Relaxed structures: Li2FeCoO4

The crystal structure of Li2FeCoO4 was changed from C2/m to R-3m, I-4m2 or P2/m. The composition was held, and the atoms and the lattice relaxed within each structure's symmetry.

Li2FeCoO4 (I-4m2), spin-polarized, relaxed in PBEsol:
{"group": "I-4m2", "cell": {"a": 3.951, "c": 8.193}, "sites": [["Co", "2c", 0, 0.5, 0.25], ["Fe", "2a", 0, 0, 0], ["Li", "2b", 0, 0, 0.5], ["Li", "2d", 0, 0.5, 0.75], ["O", "4e", 0, 0, 0.2285], ["O", "4f", 0, 0.5, 0.0172]]}

Li2FeCoO4 (P2/m), spin-polarized, relaxed in PBEsol:
{"group": "P2/m", "cell": {"a": 4.927, "b": 2.854, "c": 5.04, "beta": 109.24}, "sites": [["Co", "1f", 0, 0.5, 0.5], ["Fe", "1g", 0.5, 0, 0.5], ["Li", "1a", 0, 0, 0], ["Li", "1e", 0.5, 0.5, 0], ["O", "2m", 0.2246, 0, 0.7229], ["O", "2n", 0.2434, 0.5, 0.2688]]}
